Relaxed structures: MoIr2Co

One point defect at a time was put into MoIr2Co: Co vacancy; Ir-on-Mo antisite; Co-on-Ir antisite. The perfect cell has 32 atoms. Its lattice was held, and the atoms relaxed.

A neutral Co vacancy in MoIr2Co (Cmcm), 32-atom cell, relaxed in r2SCAN:
{"group": "Fmm2", "cell": {"a": 8.551, "b": 10.806, "c": 18.591}, "sites": [["Co", "4a", 0, 0, 0.2073], ["Co", "8b", 0.25, 0.25, 0.2927], ["Co", "8c", 0, 0.2497, 0.4575], ["Co", "8d", 0.2468, 0, 0.5433], ["Ir", "8c", 0, 0.1218, 0.0801], ["Ir", "8c", 0, 0.1219, 0.5818], ["Ir", "8c", 0, 0.1262, 0.3302], ["Ir", "8c", 0, 0.1301, 0.8333], ["Ir", "16e", 0.2477, 0.1229, 0.1696], ["Ir", "16e", 0.2493, 0.1277, 0.4184], ["Mo", "4a", 0, 0, 0.4598], ["Mo", "4a", 0, 0, 0.9602], ["Mo", "8b", 0.25, 0.25, 0.0401], ["Mo", "8c", 0, 0.2445, 0.7104], ["Mo", "8d", 0.2436, 0, 0.7871]]}

A neutral Co vacancy in MoIr2Co (Cmcm), 32-atom cell, relaxed in PBEsol:
{"group": "Fmm2", "cell": {"a": 8.519, "b": 10.757, "c": 18.524}, "sites": [["Co", "4a", 0, 0, 0.2077], ["Co", "8b", 0.25, 0.25, 0.2922], ["Co", "8c", 0, 0.2498, 0.4579], ["Co", "8d", 0.2472, 0, 0.5428], ["Ir", "8c", 0, 0.1218, 0.5822], ["Ir", "8c", 0, 0.1219, 0.0805], ["Ir", "8c", 0, 0.1262, 0.3305], ["Ir", "8c", 0, 0.1299, 0.8335], ["Ir", "16e", 0.2479, 0.1227, 0.1693], ["Ir", "16e", 0.2493, 0.1277, 0.4181], ["Mo", "4a", 0, 0, 0.4597], ["Mo", "4a", 0, 0, 0.9601], ["Mo", "8b", 0.25, 0.25, 0.0402], ["Mo", "8c", 0, 0.245, 0.7102], ["Mo", "8d", 0.244, 0, 0.7875]]}

A neutral Ir-on-Mo antisite in MoIr2Co (Cmcm), 32-atom cell, spin-polarized, relaxed in r2SCAN:
{"group": "Fmm2", "cell": {"a": 8.551, "b": 10.806, "c": 18.591}, "sites": [["Co", "4a", 0, 0, 0.2068], ["Co", "4a", 0, 0, 0.7076], ["Co", "8b", 0.25, 0.25, 0.2929], ["Co", "8c", 0, 0.2485, 0.9565], ["Co", "8d", 0.2489, 0, 0.5422], ["Ir", "4a", 0, 0, 0.4605], ["Ir", "8c", 0, 0.1225, 0.0809], ["Ir", "8c", 0, 0.1229, 0.581], ["Ir", "8c", 0, 0.1265, 0.3305], ["Ir", "8c", 0, 0.1269, 0.8307], ["Ir", "16e", 0.2496, 0.1257, 0.9199], ["Ir", "16e", 0.2498, 0.1231, 0.6694], ["Mo", "4a", 0, 0, 0.9612], ["Mo", "8b", 0.25, 0.25, 0.0395], ["Mo", "8c", 0, 0.25, 0.7105], ["Mo", "8d", 0.2499, 0, 0.2889]]}

A neutral Ir-on-Mo antisite in MoIr2Co (Cmcm), 32-atom cell, spin-polarized, relaxed in PBEsol:
{"group": "Fmm2", "cell": {"a": 8.519, "b": 10.757, "c": 18.524}, "sites": [["Co", "4a", 0, 0, 0.2078], ["Co", "4a", 0, 0, 0.7088], ["Co", "8b", 0.25, 0.25, 0.2924], ["Co", "8c", 0, 0.2493, 0.9569], ["Co", "8d", 0.2498, 0, 0.5414], ["Ir", "4a", 0, 0, 0.4597], ["Ir", "8c", 0, 0.1217, 0.0819], ["Ir", "8c", 0, 0.1223, 0.5821], ["Ir", "8c", 0, 0.128, 0.8315], ["Ir", "8c", 0, 0.128, 0.3316], ["Ir", "16e", 0.2489, 0.1267, 0.9188], ["Ir", "16e", 0.25, 0.1218, 0.1683], ["Mo", "4a", 0, 0, 0.9598], ["Mo", "8b", 0.25, 0.25, 0.0404], ["Mo", "8c", 0, 0.2499, 0.2096], ["Mo", "8d", 0.2496, 0, 0.2898]]}

A neutral Co-on-Ir antisite in MoIr2Co (Cmcm), 32-atom cell, spin-polarized, relaxed in r2SCAN:
32
Lattice="-5.4032 0 -4.2755 5.4032 0 -4.2755 0 -9.2956 -4.2755" pbc="T T T"
Co -2.711 -7.776 -9.62
Co 2.702 -7.78 -9.62
Mo -0.012 -7.707 -9.62
Ir -1.331 -5.478 -9.62
Ir 1.327 -5.473 -9.62
Co -0.01 -3.11 -9.62
Ir -4.027 -8.474 -7.468
Ir -1.371 -8.506 -7.456
Ir 1.376 -8.474 -7.497
Ir 4.032 -8.506 -7.508
Mo -2.702 -6.24 -7.479
Co -0.002 -6.177 -7.479
Mo 2.701 -6.24 -7.485
Ir -1.328 -3.81 -7.489
Ir 1.331 -3.819 -7.48
Mo -0.013 -1.575 -7.501
Mo -0.02 -7.736 -5.344
Ir -1.329 -5.466 -5.344
Ir 1.327 -5.476 -5.344
Mo -2.707 -3.053 -5.344
Co -0.002 -3.111 -5.344
Mo 2.721 -3.029 -5.344
Ir -4.057 -0.82 -5.344
Ir -1.372 -0.818 -5.344
Ir 1.393 -0.83 -5.344
Co 4.035 -0.824 -5.344
Co -0.002 -6.177 -3.21
Ir -1.328 -3.81 -3.2
Ir 1.331 -3.819 -3.209
Mo -0.013 -1.575 -3.187
Co -2.672 -1.52 -3.198
Co 2.731 -1.52 -3.215

A neutral Co-on-Ir antisite in MoIr2Co (Cmcm), 32-atom cell, spin-polarized, relaxed in PBEsol:
32
Lattice="-5.3783 0 -4.2594 5.3783 0 -4.2594 0 -9.2622 -4.2594" pbc="T T T"
Co -2.702 -7.734 -9.584
Mo -0.02 -7.693 -9.584
Co 2.678 -7.724 -9.584
Ir -1.317 -5.434 -9.584
Ir 1.311 -5.429 -9.584
Co 0.005 -3.097 -9.584
Ir 1.376 -8.468 -7.47
Ir 3.999 -8.494 -7.487
Mo -2.69 -6.207 -7.453
Co -0.001 -6.169 -7.452
Mo 2.688 -6.207 -7.454
Ir -1.309 -3.823 -7.455
Mo -0.022 -1.561 -7.476
Ir -4.002 -8.468 -7.438
Ir -1.379 -8.494 -7.42
Ir 1.319 -3.825 -7.449
Mo -0.02 -7.719 -5.324
Ir -1.316 -5.432 -5.324
Ir 1.312 -5.432 -5.324
Mo -2.69 -3.054 -5.324
Co 0.003 -3.088 -5.324
Mo 2.721 -3.016 -5.324
Ir -4.023 -0.792 -5.324
Ir -1.372 -0.796 -5.324
Ir 1.41 -0.8 -5.324
Co 4.02 -0.809 -5.324
Co -0.001 -6.169 -3.197
Ir -1.309 -3.823 -3.193
Ir 1.319 -3.825 -3.2
Mo -0.022 -1.561 -3.172
Co -2.672 -1.525 -3.19
Co 2.706 -1.525 -3.199
